Nb2RuIrO8 (Cmmm)

The starting structure is that of IrO2 (P4_2/mnm), with 1/2 of the Ir replaced by Nb and 1/4 of the Ir replaced by Ru in one ordered arrangement.

VASP relaxed the cell in PBE, with PBE PAW potentials (O, Nb_sv, Ru_pv, Ir), a 520 eV cutoff, Gaussian smearing of 0.1 eV. A copy was also relaxed with the machine-learned potential SevenNet-0.

Computing times, on virtual CPUs of a shared server
Method | k-points | One run
PBE (VASP) | 7×7×5 | 2.9 min on 4 CPUs
SevenNet-0 | n/a | under 1 s on 1 CPU
One run is the wall time to compute the 12-atom cell from scratch, at fixed geometry with those k-points, plus any analysis of its bands, orbitals and charges, which differs between methods.

A machine-learned potential finds that this structure, once disturbed, distorts and gains at least 9 meV per atom. The density of states is a broadened average over interpolated bands, and can be 20% or more from the value at the Fermi level itself. PBE often misses the gap of magnetic compounds like this one. The spins were started parallel, and another order may lie lower.

Orthorhombic, Cmmm (No. 65), with a = 6.589 Å, b = 6.673 Å, c = 6.261 Å
O 8o (0.304, 0, 0.251), 4i (0, 0.194, 0), 4j (0, 0.195, 1/2)
Nb 4k (0, 0, 0.251)
Ru 2c (0, 1/2, 1/2)
Ir 2b (0, 1/2, 0)

Property | PBE | SevenNet-0
Formation energy (eV/atom) | −1.784 | −1.753
Spin moment per atom (μB) | 0.08 | n/a
Volume per atom (Å³) | 11.47 | 11.61
Bulk modulus (GPa) | n/a | 210
Density of states within 0.4 eV of E_F (states/eV per atom) | 0.48 | n/a

It has no band gap in PBE.

At 0 K, SevenNet-0 finds it unstable, with imaginary vibration at the zone centre (down to 65i cm⁻¹).